Relaxed structures: FeNbSe4

In FeNbSe4, every Fe atom was replaced by Cr, Mn, Co or Ru. Each began in the structure of FeNbSe4, and the atoms and the lattice relaxed within its symmetry.

CrNbSe4 (P-6m2), relaxed in rev-vdW-DF2 (VASP) (doubtful):
{"group": "P-6m2", "cell": {"a": 3.333, "c": 12.669}, "sites": [["Cr", "1b", 0, 0, 0.5], ["Nb", "1e", "2/3", "1/3", 0], ["Se", "2g", 0, 0, 0.1362], ["Se", "2i", "2/3", "1/3", 0.379]]}
